Crystal record: Ca2HfPbO6 (P21/c)

The starting structure is a calculated one from the Alexandria database (agm004954000).

The geometry is from HSE06 (our DFT code, 420 eV cutoff) under symmetry constraints. Values from r2SCAN (our DFT code) and the machine-learned potential MACE-MPA-0 follow a separate relaxation.

Computing times, on virtual CPUs of a shared AMD EPYC server
Method | k-points | One run
HSE06 (our DFT code) | 5×4×3 | 78 s on 4 CPUs
HSE06 (VASP) | 3×3×2 | not given
r2SCAN (our DFT code) | 5×4×3 | 1.9 min on 1 CPU
r2SCAN+rVV10 (our DFT code) | 5×4×3 | 62 s on 1 CPU
HISS (our DFT code) | 3×3×2 | 67 s on 2 CPUs
MACE-MPA-0 | n/a | under 1 s on 1 CPU
One run is the wall time to compute the 20-atom cell from scratch, at fixed geometry with those k-points, plus any analysis of its bands, orbitals and charges, which differs between methods. Semilocal runs correct the energies, forces and stresses of HSE06 (VASP) and HISS (our DFT code) for a coarse k-mesh, and a single run's time leaves them out.

Spin-orbit coupling is left out of the properties listed below, though the crystal holds Pb.

Property | HSE06 | r2SCAN | MACE-MPA-0
Band gap (eV) | 4.05 | 2.94 | n/a
Formation energy (eV/atom) | −2.591 | −2.796 | −2.722
Volume per atom (Å³) | 13.09 | 13.14 | 13.51
Bulk modulus (GPa) | n/a | n/a | 143
Harmonic-mean electron mass (m_e) | n/a | 0.573 | n/a
Shear modulus (GPa) | n/a | n/a | 72

In HSE06 the gap is indirect; the conduction edge is mainly Pb s, O p and Hf d.

At 0 K, PBEsol in our DFT code finds no imaginary vibration at the zone centre.

data_Ca2HfPbO6
_symmetry_space_group_name_H-M 'P21/c'
_symmetry_Int_Tables_number 14
_cell_length_a 5.599
_cell_length_b 5.802
_cell_length_c 9.799
_cell_angle_alpha 90
_cell_angle_beta 124.66
_cell_angle_gamma 90
loop_
_atom_site_label
_atom_site_fract_x
_atom_site_fract_y
_atom_site_fract_z
O1 0.8568 0.3064 0.0564
O2 0.247 0.2956 0.4378
O3 0.6326 0.453 0.245
Ca1 0.2332 0.5536 0.2477
Hf1 0.5 0 0.5
Pb1 0 0 0

Ca has 8 O at 2.33 to 2.92 Å; Hf has 6 O at 2.07 to 2.09 Å; Pb has 6 O at 2.15 to 2.17 Å.